Relaxed structures: Bi2O2Se

A uniaxial stress strained Bi2O2Se along [001]. Positive strain is tensile. The atoms and the rest of the lattice relaxed, so that the only stress is the imposed one.

Bi2O2Se (I4/mmm), -1.5% uniaxial strain along [001], relaxed in PBEsol (VASP):
{"group": "I4/mmm", "cell": {"a": 3.886, "c": 11.966}, "sites": [["Bi", "4e", 0, 0, 0.3548], ["O", "4d", 0, 0.5, 0.25], ["Se", "2a", 0, 0, 0]]}

Bi2O2Se (I4/mmm), -3% uniaxial strain along [001], relaxed in PBEsol (VASP):
{"group": "I4/mmm", "cell": {"a": 3.899, "c": 11.784}, "sites": [["Bi", "4e", 0, 0, 0.3553], ["O", "4d", 0, 0.5, 0.25], ["Se", "2a", 0, 0, 0]]}

Bi2O2Se (I4/mmm), -4.5% uniaxial strain along [001], relaxed in PBEsol (VASP):
{"group": "I4/mmm", "cell": {"a": 3.914, "c": 11.602}, "sites": [["Bi", "4e", 0, 0, 0.3556], ["O", "4d", 0, 0.5, 0.25], ["Se", "2a", 0, 0, 0]]}

Bi2O2Se (I4/mmm), -4.5% uniaxial strain along [001], other dimensions held, relaxed in PBEsol (VASP):
{"group": "I4/mmm", "cell": {"a": 3.874, "c": 11.602}, "sites": [["Bi", "4e", 0, 0, 0.3565], ["O", "4d", 0, 0.5, 0.25], ["Se", "2a", 0, 0, 0]]}
